Relaxed structures: Fe5Co4Ni

In Fe5Co4Ni, every Fe atom was replaced by Mn, Cu or Ru. Each began in the structure of Fe5Co4Ni, and the atoms and the lattice relaxed within its symmetry.

Ru5Co4Ni (P4/mmm), held on the lattice of Fe5Co4Ni, spin-polarized, relaxed in PBEsol (VASP):
{"group": "P4/mmm", "cell": {"a": 2.82, "c": 13.805}, "sites": [["Co", "2h", 0.5, 0.5, 0.2006], ["Co", "2h", 0.5, 0.5, 0.4003], ["Ni", "1c", 0.5, 0.5, 0], ["Ru", "1b", 0, 0, 0.5], ["Ru", "2g", 0, 0, 0.0997], ["Ru", "2g", 0, 0, 0.3009]]}
